Crystal record: Co4Al2SiGe3 (Cm)

Co4Al2SiGe3 was built from Co2AlSi2 (P-3m1) by replacing 75% of the Si by Ge in an ordered pattern.

How was it computed?
VASP relaxed the cell in r2SCAN, with PBE PAW potentials (Al, Si, Co, Ge_d), a 500 eV cutoff, Gaussian smearing of 0.1 eV. A copy was also relaxed with PBEsol (VASP) and the machine-learned potential PET-OMat-S.

Computing times, on virtual CPUs of a shared Intel Xeon server
Method | k-points | One run
r2SCAN (VASP) | 9×9×9 | not given
r2SCAN (GPAW) | 9×9×9 | 16 min on 8 CPUs
PBEsol (VASP) | 9×9×9 | not given
PET-OMat-S | n/a | under 1 s on 1 CPU
One run is the wall time to compute the 10-atom cell from scratch, at fixed geometry with those k-points, plus any analysis of its bands, orbitals and charges, which differs between methods.

The properties listed below are for a state with no moment on Co. The density of states is a broadened average over interpolated bands, and can be 20% or more from the value at the Fermi level itself.

What does the calculation predict?
Property | r2SCAN | PBEsol | PET-OMat-S
Formation energy (eV/atom) | −0.270 | −0.424 | −0.350
Volume per atom (Å³) | 12.87 | 12.90 | 13.38
Bulk modulus (GPa) | n/a | n/a | 148
Density of states within 0.4 eV of E_F (states/eV per atom) | 0.37 | 0.41 | n/a

It has no band gap in r2SCAN, and the states at the Fermi level are mainly Co d.

What is known of its stability?
At 0 K, PET-OMat-S finds no imaginary vibration in a supercell of 80 atoms. Its r2SCAN energy of mixing from Co2AlSi2 and Co2AlGe2 in the P-3m1 structure is +8 meV/atom.

Where are the atoms?
The crystal is monoclinic (Cm). Its primitive cell in extended XYZ format, in Å:
10
Lattice="3.9784 0 0 1.9892 3.4516 4.6919 -1.9892 -3.447 4.6885" pbc="T T T"
Al 3.978 0.012 9.354
Al 0 -0.005 4.669
Ge 1.989 -1.144 7.768
Ge 1.989 1.117 1.62
Ge 1.989 1.186 6.319
Si 1.989 -1.145 3.098
Co 1.989 -1.153 5.412
Co 3.978 2.302 5.464
Co 1.989 1.123 3.953
Co 0 -2.268 3.935